Computed properties of Au2CaSnS3Te (Cm)

This crystal was modelled from Ag2CdSnS3Te (Cm) by replacing Ag by Au, then replacing Cd by Ca.

How was it computed?
Our DFT code relaxed the cell in r2SCAN, with our DFT code's soft PAW datasets, plane waves to 500 eV, Gaussian smearing of 0.1 eV. That geometry also served for the hybrid HSE06 (VASP). A copy was also relaxed with PBEsol (our DFT code).

Computing times, on virtual CPUs of a shared AMD EPYC server
Method | k-points | One run
r2SCAN (our DFT code) | 7×7×6 | 5 min on 1 CPU
PBEsol (our DFT code) | 7×7×6 | 3 min on 1 CPU
r2SCAN+SOC (our DFT code) | 7×7×6 | 7.1 min on 4 CPUs
HSE06 (VASP) | 6×6×6 | not given
One run is the wall time to compute the 8-atom cell from scratch, at fixed geometry with those k-points, plus any analysis of its bands, orbitals and charges, which differs between methods. HSE06 (VASP) takes its exact exchange from every second k-point along each axis.

The cell's proportions changed by 25% as it relaxed. Spin-orbit coupling is left out of the properties listed below, though the crystal holds Te. The formation energy's elemental references include the S8 molecule.

Where are the atoms?
The crystal is monoclinic (Cm). Its primitive cell in JSON:
{"lattice_angstrom": [[4.4952, -4.5862, 0.0286], [4.4952, 4.5862, 0.0286], [-4.4, 0.0, 5.1888]], "species": ["S", "S", "S", "Au", "Au", "Ca", "Sn", "Te"], "fractional": [[0.1649, 0.1649, 0.2785], [0.3479, 0.9206, 0.7722], [0.9206, 0.3479, 0.7722], [0.7546, 0.1498, 0.0177], [0.1498, 0.7546, 0.0177], [0.5808, 0.5808, 0.6159], [0.0317, 0.0317, 0.5024], [0.636, 0.636, 0.1909]]}

What does the calculation predict?
Method | Band gap (eV) | Formation energy (eV/atom) | Volume per atom (Å³) | Bulk modulus (GPa)
r2SCAN | 1.11 | −0.636 | 26.89 | n/a
HSE06 | 1.59 | n/a | n/a | n/a
PBEsol | 0.60 | −0.528 | 25.65 | 44

In r2SCAN the gap is indirect; the valence edge is mainly Te p and Au d.

What is known of its stability?
At 0 K, r2SCAN finds no imaginary vibration at the zone centre.